Computed properties of Sc3IrRhPb (I4/mmm)

This crystal was derived from Sc3Ir2Sn (P4/mmm) by replacing 50% of the Ir by Rh in an ordered pattern, then replacing Sn by Pb.

Structure relaxed by r2SCAN in the program VASP. Relaxed separately: PBEsol (VASP), the machine-learned potential PET-MAD-S 1.6 and GAM (VASP).

Computing times, on virtual CPUs of a shared Intel Xeon server
Method | k-points | One run
r2SCAN (VASP) | 8×8×8 | 4.1 min on 8 CPUs
PBEsol (VASP) | 8×8×8 | 2.8 min on 8 CPUs
GAM (VASP) | 8×8×8 | 3.1 min on 8 CPUs
PET-MAD-S 1.6 | n/a | under 1 s on 1 CPU
One run is the wall time to compute the 12-atom cell from scratch, at fixed geometry with those k-points, plus any analysis of its bands, orbitals and charges, which differs between methods.

GAM is a nonseparable gradient functional of the Minnesota family, made for molecules, including those with transition metals. The density of states is a broadened average over interpolated bands, and can be 20% or more from the value at the Fermi level itself.

The crystal is tetragonal (I4/mmm). Its primitive cell in extended XYZ format, in Å:
12
Lattice="-3.1882 3.1882 0 -3.1882 -3.1882 0 3.1882 0 11.4708" pbc="T T T"
Sc 0 0 0
Sc -3.188 0 0
Sc 0 0 3.283
Sc -3.188 0 3.283
Sc 0 0 8.187
Sc -3.188 0 8.187
Pb -1.594 -1.594 5.735
Pb -1.594 1.594 5.735
Rh -1.594 -1.594 1.67
Rh -1.594 -1.594 9.801
Ir -1.594 1.594 1.699
Ir -1.594 1.594 9.772

At 0 K, PET-MAD-S 1.6 finds no imaginary vibration in a supercell of 48 atoms.

Property | r2SCAN | PBEsol | PET-MAD-S 1.6 | GAM
Formation energy (eV/atom) | −0.892 | −0.802 | −0.878 | −0.560
Volume per atom (Å³) | 19.43 | 18.87 | 19.35 | 20.01
Bulk modulus (GPa) | n/a | n/a | 89 | n/a
Density of states within 0.4 eV of E_F (states/eV per atom) | 0.52 | 0.57 | n/a | 0.65

It has no band gap in r2SCAN.